Relaxed structures: La2SbF2Cl

One point defect at a time was put into La2SbF2Cl: F vacancy; Cl vacancy. The perfect cell has 24 atoms. Its lattice was held, and the atoms relaxed.

A neutral F vacancy in La2SbF2Cl (P4mm), 24-atom cell, spin-polarized, relaxed in PBE:
{"group": "Imm2", "cell": {"a": 8.73, "b": 8.73, "c": 14.241}, "sites": [["Cl", "4c", 0.2256, 0.5, 0.8423], ["Cl", "4c", 0.2396, 0.5, 0.3325], ["F", "2a", 0, 0, 0.4766], ["F", "2a", 0, 0, 0.9805], ["F", "2b", 0, 0.5, 0.4871], ["F", "8e", 0.2478, 0.2556, 0.4841], ["La", "4c", 0.2467, 0.5, 0.6156], ["La", "4c", 0.2483, 0, 0.6149], ["La", "4d", 0, 0.2493, 0.9048], ["La", "4d", 0, 0.2544, 0.4032], ["Sb", "4d", 0, 0.2479, 0.6791], ["Sb", "4d", 0, 0.2488, 0.1756]]}
